Relaxed structures: ZrTiFe2

In ZrTiFe2, one Ti atom in 8 was replaced by Mg, V or Nb. All runs used one cell of 32 atoms, in which the atoms and the lattice relaxed.

ZrTiFe2 (P4/mmm), relaxed in vdW-DF3-opt2 (Quantum ESPRESSO):
{"group": "P4/mmm", "cell": {"a": 3.033, "c": 6.103}, "sites": [["Fe", "2h", 0.5, 0.5, 0.2674], ["Ti", "1b", 0, 0, 0.5], ["Zr", "1a", 0, 0, 0]]}

ZrTiFe2 (P4/mmm), relaxed in HSE06 (our DFT code):
{"group": "P4/mmm", "cell": {"a": 3.047, "c": 6.107}, "sites": [["Fe", "2h", 0.5, 0.5, 0.2651], ["Ti", "1b", 0, 0, 0.5], ["Zr", "1a", 0, 0, 0]]}

Mg substituting for Ti in ZrTiFe2 (P4/mmm), 1 in 8, relaxed in r2SCAN (our DFT code):
{"group": "I4/mmm", "cell": {"a": 8.645, "c": 12.2}, "sites": [["Fe", "16n", 0, 0.2481, 0.1171], ["Fe", "16n", 0, 0.2577, 0.3807], ["Mg", "2b", 0, 0, 0.5], ["Ti", "2a", 0, 0, 0], ["Ti", "4c", 0, 0.5, 0], ["Ti", "8h", 0.248, 0.248, 0.5], ["Zr", "4d", 0, 0.5, 0.25], ["Zr", "4e", 0, 0, 0.2542], ["Zr", "8f", 0.25, 0.25, 0.25]]}

Mg substituting for Ti in ZrTiFe2 (P4/mmm), 1 in 8, relaxed in PBEsol (our DFT code):
{"group": "I4/mmm", "cell": {"a": 8.569, "c": 12.103}, "sites": [["Fe", "16n", 0, 0.2479, 0.1168], ["Fe", "16n", 0, 0.2581, 0.3809], ["Mg", "2b", 0, 0, 0.5], ["Ti", "2a", 0, 0, 0], ["Ti", "4c", 0, 0.5, 0], ["Ti", "8h", 0.2486, 0.2486, 0.5], ["Zr", "4d", 0, 0.5, 0.25], ["Zr", "4e", 0, 0, 0.2539], ["Zr", "8f", 0.25, 0.25, 0.25]]}

Mg substituting for Ti in ZrTiFe2 (P4/mmm), 1 in 8, relaxed in HSE06 (our DFT code):
{"group": "I4/mmm", "cell": {"a": 8.642, "c": 12.18}, "sites": [["Fe", "16n", 0, 0.2485, 0.1178], ["Fe", "16n", 0, 0.2572, 0.3801], ["Mg", "2b", 0, 0, 0.5], ["Ti", "2a", 0, 0, 0], ["Ti", "4c", 0, 0.5, 0], ["Ti", "8h", 0.2473, 0.2473, 0.5], ["Zr", "4d", 0, 0.5, 0.25], ["Zr", "4e", 0, 0, 0.2546], ["Zr", "8f", 0.25, 0.25, 0.25]]}

V substituting for Ti in ZrTiFe2 (P4/mmm), 1 in 8, relaxed in r2SCAN (our DFT code):
{"group": "I4/mmm", "cell": {"a": 8.591, "c": 12.234}, "sites": [["Fe", "16n", 0, 0.2463, 0.1149], ["Fe", "16n", 0, 0.2504, 0.3835], ["Ti", "2b", 0, 0, 0.5], ["Ti", "4c", 0, 0.5, 0], ["Ti", "8h", 0.2493, 0.2493, 0], ["V", "2a", 0, 0, 0], ["Zr", "4d", 0, 0.5, 0.25], ["Zr", "4e", 0, 0, 0.2494], ["Zr", "8f", 0.25, 0.25, 0.25]]}

V substituting for Ti in ZrTiFe2 (P4/mmm), 1 in 8, relaxed in PBEsol (our DFT code):
{"group": "I4/mmm", "cell": {"a": 8.51, "c": 12.156}, "sites": [["Fe", "16n", 0, 0.246, 0.1144], ["Fe", "16n", 0, 0.2506, 0.3839], ["Ti", "2b", 0, 0, 0.5], ["Ti", "4c", 0, 0.5, 0], ["Ti", "8h", 0.2492, 0.2492, 0], ["V", "2a", 0, 0, 0], ["Zr", "4d", 0, 0.5, 0.25], ["Zr", "4e", 0, 0, 0.2494], ["Zr", "8f", 0.25, 0.25, 0.25]]}

V substituting for Ti in ZrTiFe2 (P4/mmm), 1 in 8, relaxed in HSE06 (our DFT code):
{"group": "I4/mmm", "cell": {"a": 8.595, "c": 12.194}, "sites": [["Fe", "16n", 0, 0.2465, 0.1159], ["Fe", "16n", 0, 0.2503, 0.3827], ["Ti", "2b", 0, 0, 0.5], ["Ti", "4c", 0, 0.5, 0], ["Ti", "8h", 0.2498, 0.2498, 0], ["V", "2a", 0, 0, 0], ["Zr", "4d", 0, 0.5, 0.25], ["Zr", "4e", 0, 0, 0.2495], ["Zr", "8f", 0.25, 0.25, 0.25]]}

Nb substituting for Ti in ZrTiFe2 (P4/mmm), 1 in 8, relaxed in r2SCAN (our DFT code):
{"group": "I4/mmm", "cell": {"a": 8.628, "c": 12.275}, "sites": [["Fe", "16n", 0, 0.2503, 0.3835], ["Fe", "16n", 0, 0.2503, 0.1168], ["Nb", "2a", 0, 0, 0], ["Ti", "2b", 0, 0, 0.5], ["Ti", "4c", 0, 0.5, 0], ["Ti", "8h", 0.2479, 0.2479, 0.5], ["Zr", "4d", 0, 0.5, 0.25], ["Zr", "4e", 0, 0, 0.2524], ["Zr", "8f", 0.25, 0.25, 0.25]]}

Nb substituting for Ti in ZrTiFe2 (P4/mmm), 1 in 8, relaxed in PBEsol (our DFT code):
{"group": "I4/mmm", "cell": {"a": 8.548, "c": 12.19}, "sites": [["Fe", "16n", 0, 0.2503, 0.3839], ["Fe", "16n", 0, 0.2505, 0.1165], ["Nb", "2a", 0, 0, 0], ["Ti", "2b", 0, 0, 0.5], ["Ti", "4c", 0, 0.5, 0], ["Ti", "8h", 0.2479, 0.2479, 0.5], ["Zr", "4d", 0, 0.5, 0.25], ["Zr", "4e", 0, 0, 0.2523], ["Zr", "8f", 0.25, 0.25, 0.25]]}

Nb substituting for Ti in ZrTiFe2 (P4/mmm), 1 in 8, relaxed in vdW-DF3-opt2 (Quantum ESPRESSO):
{"group": "I4/mmm", "cell": {"a": 8.588, "c": 12.245}, "sites": [["Fe", "16n", 0, 0.2503, 0.3839], ["Fe", "16n", 0, 0.2506, 0.1165], ["Nb", "2a", 0, 0, 0], ["Ti", "2b", 0, 0, 0.5], ["Ti", "4c", 0, 0.5, 0], ["Ti", "8h", 0.2479, 0.2479, 0.5], ["Zr", "4d", 0, 0.5, 0.25], ["Zr", "4e", 0, 0, 0.2523], ["Zr", "8f", 0.25, 0.25, 0.25]]}

Nb substituting for Ti in ZrTiFe2 (P4/mmm), 1 in 8, relaxed in HSE06 (our DFT code):
{"group": "I4/mmm", "cell": {"a": 8.631, "c": 12.242}, "sites": [["Fe", "16n", 0, 0.2501, 0.1176], ["Fe", "16n", 0, 0.2502, 0.3827], ["Nb", "2a", 0, 0, 0], ["Ti", "2b", 0, 0, 0.5], ["Ti", "4c", 0, 0.5, 0], ["Ti", "8h", 0.2477, 0.2477, 0.5], ["Zr", "4d", 0, 0.5, 0.25], ["Zr", "4e", 0, 0, 0.2524], ["Zr", "8f", 0.25, 0.25, 0.25]]}
